NbGaF6 (R-3)

The starting structure is a calculated one, made by putting other elements into a structure from the Materials Project or the Crystallography Open Database and relaxing it with the learned potential PET-OMat.

How was it computed?
We optimised the atoms and lattice with plane-wave r2SCAN in our DFT code, keeping the symmetry. We then ran the hybrid HSE06 (our DFT code) on the result. For comparison we relaxed it with PBEsol (our DFT code).

Computing times, on virtual CPUs of a shared AMD EPYC server
Method | k-points | One run
r2SCAN (our DFT code) | 5×5×5 | 39 s on 1 CPU
PBEsol (our DFT code) | 5×5×5 | 17 s on 1 CPU
HSE06 (our DFT code) | 3×3×3 | 26 s on 1 CPU
DD-RSH-CAM (our DFT code) | 3×3×3 | 44 s on 1 CPU
One run is the wall time to compute the 8-atom cell from scratch, at fixed geometry with those k-points, plus any analysis of its bands, orbitals and charges, which differs between methods. One run of DD-RSH-CAM (our DFT code) leaves out the run for its permittivity.

What does the calculation predict?
Property | Method and value
Band gap (eV) | r2SCAN gives 3.58, HSE06 gives 4.36, PBEsol gives 3.25
Formation energy (eV/atom) | r2SCAN gives −2.929, PBEsol gives −2.757
Volume per atom (Å³) | r2SCAN gives 22.64, PBEsol gives 22.31
Mean static permittivity | r2SCAN gives 14.1, PBEsol gives 12.5
Bulk modulus (GPa) | PBEsol gives 2

In r2SCAN the gap is nearly direct; the valence edge is mainly Ga s and F p; the conduction edge is mainly Nb d and F p. The hybrid DD-RSH-CAM in our DFT code disagrees on the band gap, giving 6.81 eV. OptB88-vdW in the program Quantum ESPRESSO has no result, as it relaxes the crystal to another structure. r2SCAN in our DFT code has no result, as its relaxation didn't settle in 14 steps.

What is known of its stability?
At 0 K, r2SCAN finds a vibration that is very soft or unstable, though PBEsol finds no imaginary vibration at the zone centre.

Where are the atoms?
The crystal is trigonal (R-3). Its primitive cell in POSCAR format:
NbGaF6
1.0
3.1629 1.8261 5.2275
-3.1629 1.8261 5.2275
0 -3.6522 5.2275
F Ga Nb
6 1 1
Direct
0.71 0.2489 0.3305
0.29 0.7511 0.6695
0.2489 0.3305 0.71
0.7511 0.6695 0.29
0.3305 0.71 0.2489
0.6695 0.29 0.7511
0 0 0
0.5 0.5 0.5